Relaxed structures: Ti3Nb2Mo2

In Ti3Nb2Mo2, every Mo atom was replaced by V or Cr. Each began in the structure of Ti3Nb2Mo2, and the atoms and the lattice relaxed within its symmetry.

Ti3Nb2Mo2 (C2/m), relaxed in PBEsol:
{"group": "C2/m", "cell": {"a": 10.015, "b": 3.192, "c": 7.221, "beta": 100.28}, "sites": [["Mo", "4i", 0.2153, 0.5, 0.1337], ["Nb", "4i", 0.1454, 0, 0.4129], ["Ti", "2a", 0, 0, 0], ["Ti", "4i", 0.0811, 0.5, 0.7107]]}

Ti3Nb2Mo2 (C2/m), relaxed in HSE06:
{"group": "C2/m", "cell": {"a": 10.141, "b": 3.215, "c": 7.249, "beta": 100.28}, "sites": [["Mo", "4i", 0.2146, 0.5, 0.1327], ["Nb", "4i", 0.1454, 0, 0.4062], ["Ti", "2a", 0, 0, 0], ["Ti", "4i", 0.0858, 0.5, 0.708]]}

Ti3Nb2V2 (C2/m), relaxed in PBEsol:
{"group": "C2/m", "cell": {"a": 9.903, "b": 3.178, "c": 7.13, "beta": 100.68}, "sites": [["Nb", "4i", 0.1499, 0, 0.4123], ["Ti", "2a", 0, 0, 0], ["Ti", "4i", 0.0746, 0.5, 0.7159], ["V", "4i", 0.2218, 0.5, 0.1209]]}

Ti3Nb2V2 (C2/m), relaxed in HSE06:
{"group": "C2/m", "cell": {"a": 9.854, "b": 3.22, "c": 7.295, "beta": 101.6}, "sites": [["Nb", "4i", 0.1541, 0, 0.4111], ["Ti", "2a", 0, 0, 0], ["Ti", "4i", 0.0712, 0.5, 0.7104], ["V", "4i", 0.2314, 0.5, 0.1158]]}

Ti3Nb2Cr2 (C2/m), relaxed in PBEsol:
{"group": "C2/m", "cell": {"a": 9.887, "b": 3.075, "c": 7.063, "beta": 100.38}, "sites": [["Cr", "4i", 0.2199, 0.5, 0.1191], ["Nb", "4i", 0.1462, 0, 0.4052], ["Ti", "2a", 0, 0, 0], ["Ti", "4i", 0.0829, 0.5, 0.7181]]}

Ti3Nb2Cr2 (C2/m), relaxed in HSE06:
{"group": "C2/m", "cell": {"a": 9.985, "b": 3.069, "c": 7.189, "beta": 100.19}, "sites": [["Cr", "4i", 0.2132, 0.5, 0.1225], ["Nb", "4i", 0.1415, 0, 0.3984], ["Ti", "2a", 0, 0, 0], ["Ti", "4i", 0.0989, 0.5, 0.721]]}

Ti3Nb2Cr2 (C2/m), held on the lattice of Ti3Nb2Mo2, relaxed in r2SCAN:
{"group": "C2/m", "cell": {"a": 10.134, "b": 3.224, "c": 7.275, "beta": 100.14}, "sites": [["Cr", "4i", 0.2194, 0.5, 0.1175], ["Nb", "4i", 0.1487, 0, 0.4019], ["Ti", "2a", 0, 0, 0], ["Ti", "4i", 0.0854, 0.5, 0.7165]]}

Ti3Nb2Cr2 (C2/m), held on the lattice of Ti3Nb2Mo2, relaxed in PBEsol:
{"group": "C2/m", "cell": {"a": 10.015, "b": 3.192, "c": 7.221, "beta": 100.28}, "sites": [["Cr", "4i", 0.2208, 0.5, 0.1179], ["Nb", "4i", 0.1487, 0, 0.4056], ["Ti", "2a", 0, 0, 0], ["Ti", "4i", 0.0828, 0.5, 0.7182]]}

Ti3Nb2Cr2 (C2/m), held on the lattice of Ti3Nb2Mo2, relaxed in HSE06:
{"group": "C2/m", "cell": {"a": 10.141, "b": 3.214, "c": 7.25, "beta": 100.28}, "sites": [["Cr", "4i", 0.2145, 0.5, 0.1245], ["Nb", "4i", 0.1463, 0, 0.3944], ["Ti", "2a", 0, 0, 0], ["Ti", "4i", 0.0967, 0.5, 0.7175]]}
